Relaxed structures: Ag2Pd3Sn

Films of Ag2Pd3Sn with (010) faces were cut to different thicknesses. Each has the bulk's composition, and bare surfaces. Indices refer to the conventional cell of the ordered crystal (C2/m). On the tetragonal axes of the simpler crystal in which Ag and Sn aren't told apart, (010) is of the type {110}. The in-plane lattice was held at the bulk's, and all atoms relaxed.

The (010) surface of Ag2Pd3Sn (C2/m), 4.2 Å film, relaxed in r2SCAN (VASP):
12
Lattice="5.6192 0.0337 0 -1.7319 8.3227 0 0 0 15.0826" pbc="T T F"
Ag 1.616 1.401 6.354
Ag 2.271 6.955 6.354
Sn -0.866 4.161 6.504
Pd 4.397 1.448 6.61
Pd -0.51 6.909 6.61
Pd 1.944 4.178 6.65
Pd 2.81 0.017 8.432
Pd 0.356 2.748 8.472
Pd 3.532 5.609 8.472
Sn 0 0 8.579
Ag 3.137 2.794 8.729
Ag 0.75 5.563 8.729

The (010) surface of Ag2Pd3Sn (C2/m), 4.2 Å film, relaxed in PBEsol (VASP):
12
Lattice="5.5698 -0.0027 0 -1.7703 8.2783 0 0 0 15.0826" pbc="T T F"
Ag 1.593 1.389 6.387
Ag 2.206 6.886 6.387
Sn -0.885 4.139 6.509
Pd 4.35 1.404 6.616
Pd -0.55 6.871 6.616
Pd 1.9 4.138 6.659
Pd 2.785 -0.001 8.424
Pd 0.335 2.732 8.467
Pd 3.464 5.543 8.467
Sn 0 0 8.574
Ag 3.091 2.747 8.696
Ag 0.708 5.528 8.696

The (010) surface of Ag2Pd3Sn (C2/m), 6.2 Å film, relaxed in r2SCAN (VASP):
18
Lattice="5.6192 0.0337 0 -1.7319 8.3227 0 0 0 17.1651" pbc="T T F"
Ag 1.736 1.385 6.393
Ag 2.152 6.971 6.393
Sn -0.866 4.161 6.472
Pd 1.944 4.178 6.537
Pd 4.533 1.439 6.612
Pd -0.646 6.917 6.612
Sn 0 0 8.583
Pd 2.81 0.017 8.583
Pd 0.376 2.825 8.583
Ag 3.121 2.757 8.583
Pd 3.511 5.531 8.583
Ag 0.766 5.599 8.583
Pd 4.533 1.439 10.553
Pd 1.944 4.178 10.628
Pd -0.646 6.917 10.553
Sn -0.866 4.161 10.694
Ag 1.736 1.385 10.773
Ag 2.152 6.971 10.773

The (010) surface of Ag2Pd3Sn (C2/m), 6.2 Å film, relaxed in PBEsol (VASP):
18
Lattice="5.5698 -0.0027 0 -1.7703 8.2783 0 0 0 17.1651" pbc="T T F"
Ag 1.691 1.372 6.436
Ag 2.109 6.904 6.436
Sn -0.885 4.139 6.492
Pd 4.463 1.399 6.635
Pd 1.9 4.138 6.574
Pd -0.663 6.877 6.635
Sn 0 0 8.583
Pd 2.785 -0.001 8.583
Ag 3.081 2.717 8.583
Pd 0.359 2.802 8.583
Pd 3.44 5.474 8.583
Ag 0.719 5.559 8.583
Pd 4.463 1.399 10.53
Pd -0.663 6.877 10.53
Pd 1.9 4.138 10.592
Ag 1.691 1.372 10.729
Sn -0.885 4.139 10.673
Ag 2.109 6.904 10.729

The (010) surface of Ag2Pd3Sn (C2/m), 8.3 Å film, relaxed in r2SCAN (VASP):
24
Lattice="5.6192 0.0337 0 -1.7319 8.3227 0 0 0 19.2477" pbc="T T F"
Ag 1.693 1.397 6.366
Sn -0.866 4.161 6.448
Ag 2.194 6.959 6.366
Pd 1.944 4.178 6.498
Pd 4.489 1.454 6.599
Pd -0.602 6.902 6.599
Pd 2.81 0.017 8.525
Sn 0 0 8.56
Pd 0.303 2.824 8.592
Ag 3.076 2.774 8.575
Pd 3.584 5.533 8.592
Ag 0.812 5.582 8.575
Ag 1.678 1.421 10.672
Pd 4.45 1.371 10.656
Sn -0.866 4.161 10.688
Pd 1.944 4.178 10.723
Ag 2.21 6.935 10.672
Pd -0.563 6.985 10.656
Pd 0.264 2.741 12.649
Pd 3.624 5.616 12.649
Pd 2.81 0.017 12.749
Sn 0 0 12.799
Ag 3.06 2.798 12.882
Ag 0.827 5.558 12.882

The (010) surface of Ag2Pd3Sn (C2/m), 8.3 Å film, relaxed in PBEsol (VASP):
24
Lattice="5.5698 -0.0027 0 -1.7703 8.2783 0 0 0 19.2477" pbc="T T F"
Ag 1.655 1.383 6.427
Ag 2.144 6.892 6.427
Sn -0.885 4.139 6.484
Pd 4.426 1.408 6.631
Pd 1.9 4.138 6.558
Pd -0.627 6.867 6.631
Pd 2.785 -0.001 8.547
Sn 0 0 8.575
Ag 3.047 2.732 8.591
Pd 0.3 2.799 8.603
Ag 0.753 5.544 8.591
Pd 3.5 5.477 8.603
Pd 4.385 1.337 10.644
Pd -0.586 6.938 10.644
Ag 1.638 1.405 10.657
Sn -0.885 4.139 10.672
Pd 1.9 4.138 10.701
Ag 2.161 6.871 10.657
Pd 0.258 2.728 12.616
Pd 3.541 5.547 12.616
Pd 2.785 -0.001 12.689
Sn 0 0 12.763
Ag 3.029 2.753 12.821
Ag 0.77 5.523 12.821
